Relaxed structures: Sm2Ni2In

In Sm2Ni2In, every Ni atom was replaced by Fe, Co, Cu or Au. Each began in the structure of Sm2Ni2In, and the atoms and the lattice relaxed within its symmetry.

Sm2Ni2In (Cmmm), spin-polarized, relaxed in PBEsol (VASP):
{"group": "Cmmm", "cell": {"a": 3.9, "b": 13.791, "c": 3.875}, "sites": [["In", "2c", 0, 0.5, 0.5], ["Ni", "4j", 0, 0.3014, 0.5], ["Sm", "4i", 0, 0.1372, 0]]}

Sm2Cu2In (Cmmm), held on the lattice of Sm2Ni2In, spin-polarized, relaxed in PBEsol (VASP):
{"group": "Cmmm", "cell": {"a": 3.9, "b": 13.791, "c": 3.875}, "sites": [["Cu", "4j", 0, 0.3009, 0.5], ["In", "2c", 0, 0.5, 0.5], ["Sm", "4i", 0, 0.1292, 0]]}
